Relaxed structures: TiHfCN

One point defect at a time was put into TiHfCN: Hf vacancy; H interstitial. The perfect cell has 28 atoms. Its lattice was held, and the atoms relaxed.

A neutral Hf vacancy in TiHfCN (R3m), 28-atom cell, relaxed in PBEsol (Quantum ESPRESSO):
{"group": "R3", "cell": {"a": 8.269, "c": 15.255}, "sites": [["C", "3a", 0, 0, 0.2447], ["C", "9b", 0.0497, 0.805, 0.9097], ["C", "9b", 0.1418, 0.4296, 0.2461], ["Hf", "9b", 0.0515, 0.8062, 0.6666], ["Hf", "9b", 0.139, 0.4221, 0.0003], ["N", "3a", 0, 0, 0.7549], ["N", "9b", 0.0436, 0.8068, 0.4185], ["N", "9b", 0.1342, 0.418, 0.7571], ["Ti", "3a", 0, 0, 0.5011], ["Ti", "9b", 0.0471, 0.8155, 0.1639], ["Ti", "9b", 0.1481, 0.436, 0.5043]]}

A neutral H interstitial in TiHfCN (R3m), 28-atom cell, relaxed in PBEsol (Quantum ESPRESSO):
{"group": "R3", "cell": {"a": 8.269, "c": 15.255}, "sites": [["C", "3a", 0, 0, 0.2487], ["C", "9b", 0.046, 0.809, 0.9145], ["C", "9b", 0.1436, 0.4289, 0.2476], ["H", "3a", 0, 0, 0.1735], ["Hf", "3a", 0, 0, 0.0017], ["Hf", "9b", 0.0487, 0.811, 0.6682], ["Hf", "9b", 0.141, 0.4273, 0.0016], ["N", "3a", 0, 0, 0.7554], ["N", "9b", 0.0484, 0.8104, 0.4215], ["N", "9b", 0.142, 0.4269, 0.7552], ["Ti", "3a", 0, 0, 0.5035], ["Ti", "9b", 0.05, 0.7958, 0.1693], ["Ti", "9b", 0.141, 0.4288, 0.5028]]}
